Mg2Y3Sc (P4/mmm)

The starting structure is a calculated one from the Alexandria database (agm003436567).

The geometry is from r2SCAN (our DFT code, 500 eV cutoff) under symmetry constraints. Single-point runs followed with the hybrid HSE06 (our DFT code). Values from PBEsol (our DFT code) and the machine-learned potential MACE-MPA-0 follow a separate relaxation.

Computing times, on virtual CPUs of a shared AMD EPYC server
Method | k-points | One run
r2SCAN (our DFT code) | 11×11×3 | 40 s on 1 CPU
r2SCAN (VASP) | 11×11×3 | not given
PBEsol (our DFT code) | 11×11×3 | 23 s on 1 CPU
r2SCAN+SOC (our DFT code) | 11×11×3 | 46 s on 2 CPUs
HLE17 (VASP) | 11×11×3 | not given
v2-sregTM (VASP) | 11×11×3 | not given
HSE06 (our DFT code) | 10×10×3 | 33 s on 6 CPUs
MACE-MPA-0 | n/a | under 1 s on 1 CPU
One run is the wall time to compute the 6-atom cell from scratch, at fixed geometry with those k-points, plus any analysis of its bands, orbitals and charges, which differs between methods.

HSE06 tends to make a metal's bands too wide and its moments too large, so a GGA is often nearer to measurement. The density of states is a broadened average over interpolated bands, and can be 20% or more from the value at the Fermi level itself.

The crystal is tetragonal (P4/mmm). Its primitive cell in fractional coordinates:
a, b, c = 3.714, 3.714, 12.305 Å; α, β, γ = 90°, 90°, 90°
Mg 0.5 0.5 0.1642
Mg 0.5 0.5 0.8358
Sc 0.5 0.5 0.5
Y 0 0 0
Y 0 0 0.3294
Y 0 0 0.6706

Formation energy (eV/atom): r2SCAN gives −0.058, PBEsol gives −0.038, MACE-MPA-0 gives −0.048
Volume per atom (Å³): r2SCAN gives 28.29, PBEsol gives 26.92, MACE-MPA-0 gives 28.09
Bulk modulus (GPa): PBEsol gives 43, MACE-MPA-0 gives 42
Density of states at E_F (states/eV per atom): r2SCAN gives 1.33, HSE06 gives 1.03, PBEsol gives 1.45
Shear modulus (GPa): PBEsol gives 21, MACE-MPA-0 gives 23
Debye temperature from elasticity (K): PBEsol gives 261, MACE-MPA-0 gives 276
Highest phonon at Γ (cm⁻¹): PBEsol gives 226, MACE-MPA-0 gives 209

It has no band gap in r2SCAN, and the states at the Fermi level are mainly Y d and Sc d. It has none in HSE06 either.

At 0 K, PBEsol finds no imaginary vibration at the zone centre, though MACE-MPA-0 finds it unstable, with imaginary vibration in a supercell of 24 atoms (down to 41i cm⁻¹).